Relaxed structures: Ag2CdGeS4

In Ag2CdGeS4, every Ag atom was replaced by Na or Au. Each began in the structure of Ag2CdGeS4, and the atoms and the lattice relaxed within its symmetry.

Na2CdGeS4 (Pmn21), relaxed in PBEsol (VASP):
{"group": "Pmn2_1", "cell": {"a": 7.77, "b": 7.73, "c": 6.653}, "sites": [["Cd", "2a", 0, 0.6339, 0.5197], ["Ge", "2a", 0, 0.3382, 0.0135], ["Na", "4b", 0.2413, 0.836, 0.0189], ["S", "2a", 0, 0.3437, 0.6813], ["S", "2a", 0, 0.6021, 0.1389], ["S", "4b", 0.232, 0.1861, 0.1072]]}

Au2CdGeS4 (Pmn21), held on the lattice of Ag2CdGeS4, relaxed in r2SCAN (VASP):
{"group": "Pmn2_1", "cell": {"a": 7.793, "b": 7.088, "c": 6.656}, "sites": [["Au", "4b", 0.1971, 0.7463, 0.9469], ["Cd", "2a", 0, 0.6369, 0.5747], ["Ge", "2a", 0, 0.3066, 0.0223], ["S", "2a", 0, 0.2966, 0.6913], ["S", "2a", 0, 0.5975, 0.1688], ["S", "4b", 0.2303, 0.146, 0.1273]]}

Au2CdGeS4 (Pmn21), held on the lattice of Ag2CdGeS4, relaxed in PBEsol (VASP):
{"group": "Pmn2_1", "cell": {"a": 7.765, "b": 6.965, "c": 6.585}, "sites": [["Au", "4b", 0.2006, 0.7561, 0.9525], ["Cd", "2a", 0, 0.6437, 0.5801], ["Ge", "2a", 0, 0.3092, 0.0188], ["S", "2a", 0, 0.296, 0.681], ["S", "2a", 0, 0.6034, 0.1699], ["S", "4b", 0.2302, 0.1408, 0.1253]]}
